Relaxed structures: NiPt

Shear strain was applied to NiPt between [001] and [100]. The strain is the decrease of the right angle between them, in hundredths of a radian. Only the atoms relaxed in the strained cells.

NiPt (P4/mmm), spin-polarized, relaxed in r2SCAN (our DFT code):
{"group": "P4/mmm", "cell": {"a": 2.706, "c": 3.582}, "sites": [["Ni", "1a", 0, 0, 0], ["Pt", "1d", 0.5, 0.5, 0.5]]}

NiPt (P4/mmm), spin-polarized, relaxed in WC (Quantum ESPRESSO):
{"group": "P4/mmm", "cell": {"a": 2.686, "c": 3.584}, "sites": [["Ni", "1a", 0, 0, 0], ["Pt", "1d", 0.5, 0.5, 0.5]]}

NiPt (P4/mmm), spin-polarized, relaxed in r2SCAN+rVV10 (our DFT code):
{"group": "P4/mmm", "cell": {"a": 2.697, "c": 3.565}, "sites": [["Ni", "1a", 0, 0, 0], ["Pt", "1d", 0.5, 0.5, 0.5]]}

NiPt (P4/mmm), spin-polarized, relaxed in LDA (SIESTA):
{"group": "P4/mmm", "cell": {"a": 2.656, "c": 3.531}, "sites": [["Ni", "1a", 0, 0, 0], ["Pt", "1d", 0.5, 0.5, 0.5]]}

NiPt (P4/mmm), +1.5% shear strain between [001] and [100], spin-polarized, relaxed in r2SCAN (our DFT code):
{"group": "P2/m", "cell": {"a": 2.707, "b": 2.706, "c": 3.582, "beta": 90.86}, "sites": [["Ni", "1a", 0, 0, 0], ["Pt", "1h", 0.5, 0.5, 0.5]]}

NiPt (P4/mmm), +1.5% shear strain between [001] and [100], spin-polarized, relaxed in PBEsol (VASP):
{"group": "P2/m", "cell": {"a": 2.678, "b": 2.678, "c": 3.575, "beta": 90.86}, "sites": [["Ni", "1a", 0, 0, 0], ["Pt", "1h", 0.5, 0.5, 0.5]]}

NiPt (P4/mmm), +1.5% shear strain between [001] and [100], spin-polarized, relaxed in r2SCAN+rVV10 (our DFT code):
{"group": "P2/m", "cell": {"a": 2.697, "b": 2.697, "c": 3.565, "beta": 90.86}, "sites": [["Ni", "1a", 0, 0, 0], ["Pt", "1h", 0.5, 0.5, 0.5]]}

NiPt (P4/mmm), +1.5% shear strain between [001] and [100], spin-polarized, relaxed in HSE06 (our DFT code):
{"group": "P2/m", "cell": {"a": 2.736, "b": 2.736, "c": 3.624, "beta": 90.86}, "sites": [["Ni", "1a", 0, 0, 0], ["Pt", "1h", 0.5, 0.5, 0.5]]}

NiPt (P4/mmm), +1.5% shear strain between [001] and [100], spin-polarized, relaxed in LDA (SIESTA):
{"group": "P2/m", "cell": {"a": 2.656, "b": 2.656, "c": 3.53, "beta": 90.86}, "sites": [["Ni", "1a", 0, 0, 0], ["Pt", "1h", 0.5, 0.5, 0.5]]}

NiPt (P4/mmm), +3% shear strain between [001] and [100], spin-polarized, relaxed in r2SCAN (our DFT code):
{"group": "P2/m", "cell": {"a": 2.707, "b": 2.706, "c": 3.582, "beta": 91.72}, "sites": [["Ni", "1a", 0, 0, 0], ["Pt", "1h", 0.5, 0.5, 0.5]]}

NiPt (P4/mmm), +3% shear strain between [001] and [100], spin-polarized, relaxed in PBEsol (VASP):
{"group": "P2/m", "cell": {"a": 2.678, "b": 2.678, "c": 3.576, "beta": 91.72}, "sites": [["Ni", "1a", 0, 0, 0], ["Pt", "1h", 0.5, 0.5, 0.5]]}

NiPt (P4/mmm), +3% shear strain between [001] and [100], spin-polarized, relaxed in r2SCAN+rVV10 (our DFT code):
{"group": "P2/m", "cell": {"a": 2.697, "b": 2.697, "c": 3.565, "beta": 91.72}, "sites": [["Ni", "1a", 0, 0, 0], ["Pt", "1h", 0.5, 0.5, 0.5]]}

NiPt (P4/mmm), +3% shear strain between [001] and [100], spin-polarized, relaxed in HSE06 (our DFT code):
{"group": "P2/m", "cell": {"a": 2.736, "b": 2.736, "c": 3.624, "beta": 91.72}, "sites": [["Ni", "1a", 0, 0, 0], ["Pt", "1h", 0.5, 0.5, 0.5]]}

NiPt (P4/mmm), +3% shear strain between [001] and [100], spin-polarized, relaxed in LDA (SIESTA):
{"group": "P2/m", "cell": {"a": 2.657, "b": 2.656, "c": 3.53, "beta": 91.72}, "sites": [["Ni", "1a", 0, 0, 0], ["Pt", "1h", 0.5, 0.5, 0.5]]}

NiPt (P4/mmm), +4.5% shear strain between [001] and [100], spin-polarized, relaxed in r2SCAN (our DFT code):
{"group": "P2/m", "cell": {"a": 2.707, "b": 2.706, "c": 3.583, "beta": 92.58}, "sites": [["Ni", "1a", 0, 0, 0], ["Pt", "1h", 0.5, 0.5, 0.5]]}

NiPt (P4/mmm), +4.5% shear strain between [001] and [100], spin-polarized, relaxed in PBEsol (VASP):
{"group": "P2/m", "cell": {"a": 2.679, "b": 2.678, "c": 3.576, "beta": 92.58}, "sites": [["Ni", "1a", 0, 0, 0], ["Pt", "1h", 0.5, 0.5, 0.5]]}

NiPt (P4/mmm), +4.5% shear strain between [001] and [100], spin-polarized, relaxed in WC (Quantum ESPRESSO):
{"group": "P2/m", "cell": {"a": 2.686, "b": 2.686, "c": 3.585, "beta": 92.58}, "sites": [["Ni", "1a", 0, 0, 0], ["Pt", "1h", 0.5, 0.5, 0.5]]}

NiPt (P4/mmm), +4.5% shear strain between [001] and [100], spin-polarized, relaxed in r2SCAN+rVV10 (our DFT code):
{"group": "P2/m", "cell": {"a": 2.698, "b": 2.697, "c": 3.566, "beta": 92.58}, "sites": [["Ni", "1a", 0, 0, 0], ["Pt", "1h", 0.5, 0.5, 0.5]]}

NiPt (P4/mmm), +4.5% shear strain between [001] and [100], spin-polarized, relaxed in HSE06 (our DFT code):
{"group": "P2/m", "cell": {"a": 2.736, "b": 2.736, "c": 3.625, "beta": 92.58}, "sites": [["Ni", "1a", 0, 0, 0], ["Pt", "1h", 0.5, 0.5, 0.5]]}

NiPt (P4/mmm), +4.5% shear strain between [001] and [100], spin-polarized, relaxed in LDA (SIESTA):
{"group": "P2/m", "cell": {"a": 2.657, "b": 2.656, "c": 3.531, "beta": 92.58}, "sites": [["Ni", "1a", 0, 0, 0], ["Pt", "1h", 0.5, 0.5, 0.5]]}
